Relaxed structures: TiAl

In TiAl, every Al atom was replaced by Si or Ge. Each began in the structure of TiAl, and the atoms and the lattice relaxed within its symmetry.

TiAl (P4/mmm), relaxed in MS2 (VASP):
{"group": "P4/mmm", "cell": {"a": 2.801, "c": 4.084}, "sites": [["Al", "1d", 0.5, 0.5, 0.5], ["Ti", "1a", 0, 0, 0]]}

TiAl (P4/mmm), relaxed in HSE12+SOC (our DFT code):
{"group": "P4/mmm", "cell": {"a": 2.798, "c": 4.077}, "sites": [["Al", "1d", 0.5, 0.5, 0.5], ["Ti", "1a", 0, 0, 0]]}

TiSi (P4/mmm), unstable to distortion according to a learned potential, relaxed in optB88-vdW (VASP):
{"group": "P4/mmm", "cell": {"a": 2.752, "c": 3.842}, "sites": [["Si", "1d", 0.5, 0.5, 0.5], ["Ti", "1a", 0, 0, 0]]}

TiSi (P4/mmm), unstable to distortion according to a learned potential, relaxed in OFR2 (VASP):
{"group": "P4/mmm", "cell": {"a": 2.729, "c": 3.806}, "sites": [["Si", "1d", 0.5, 0.5, 0.5], ["Ti", "1a", 0, 0, 0]]}

TiSi (P4/mmm), unstable to distortion according to a learned potential, relaxed in MS2 (VASP):
{"group": "P4/mmm", "cell": {"a": 2.736, "c": 3.817}, "sites": [["Si", "1d", 0.5, 0.5, 0.5], ["Ti", "1a", 0, 0, 0]]}

TiSi (P4/mmm), unstable to distortion according to a learned potential, relaxed in HSE12+SOC (our DFT code):
{"group": "P4/mmm", "cell": {"a": 2.725, "c": 3.819}, "sites": [["Si", "1d", 0.5, 0.5, 0.5], ["Ti", "1a", 0, 0, 0]]}

TiGe (P4/mmm), unstable to distortion according to a learned potential, relaxed in optB88-vdW (VASP):
{"group": "P4/mmm", "cell": {"a": 2.882, "c": 3.829}, "sites": [["Ge", "1d", 0.5, 0.5, 0.5], ["Ti", "1a", 0, 0, 0]]}

TiGe (P4/mmm), unstable to distortion according to a learned potential, relaxed in OFR2 (VASP):
{"group": "P4/mmm", "cell": {"a": 2.859, "c": 3.789}, "sites": [["Ge", "1d", 0.5, 0.5, 0.5], ["Ti", "1a", 0, 0, 0]]}

TiGe (P4/mmm), unstable to distortion according to a learned potential, relaxed in MS2 (VASP):
{"group": "P4/mmm", "cell": {"a": 2.861, "c": 3.811}, "sites": [["Ge", "1d", 0.5, 0.5, 0.5], ["Ti", "1a", 0, 0, 0]]}

TiGe (P4/mmm), unstable to distortion according to a learned potential, relaxed in HSE12+SOC (our DFT code):
{"group": "P4/mmm", "cell": {"a": 2.835, "c": 3.851}, "sites": [["Ge", "1d", 0.5, 0.5, 0.5], ["Ti", "1a", 0, 0, 0]]}

TiSi (P4/mmm), held on the lattice of TiAl, relaxed in optB88-vdW (VASP):
{"group": "P4/mmm", "cell": {"a": 2.815, "c": 4.07}, "sites": [["Si", "1d", 0.5, 0.5, 0.5], ["Ti", "1a", 0, 0, 0]]}

TiSi (P4/mmm), held on the lattice of TiAl, relaxed in OFR2 (VASP):
{"group": "P4/mmm", "cell": {"a": 2.803, "c": 4.04}, "sites": [["Si", "1d", 0.5, 0.5, 0.5], ["Ti", "1a", 0, 0, 0]]}

TiSi (P4/mmm), held on the lattice of TiAl, relaxed in MS2 (VASP):
{"group": "P4/mmm", "cell": {"a": 2.801, "c": 4.085}, "sites": [["Si", "1d", 0.5, 0.5, 0.5], ["Ti", "1a", 0, 0, 0]]}

TiSi (P4/mmm), held on the lattice of TiAl, relaxed in HSE12+SOC (our DFT code):
{"group": "P4/mmm", "cell": {"a": 2.798, "c": 4.077}, "sites": [["Si", "1d", 0.5, 0.5, 0.5], ["Ti", "1a", 0, 0, 0]]}

TiSi (P4/mmm), held on the lattice of TiAl, relaxed in LDA (CP2K):
{"group": "P4/mmm", "cell": {"a": 2.759, "c": 3.994}, "sites": [["Si", "1d", 0.5, 0.5, 0.5], ["Ti", "1a", 0, 0, 0]]}
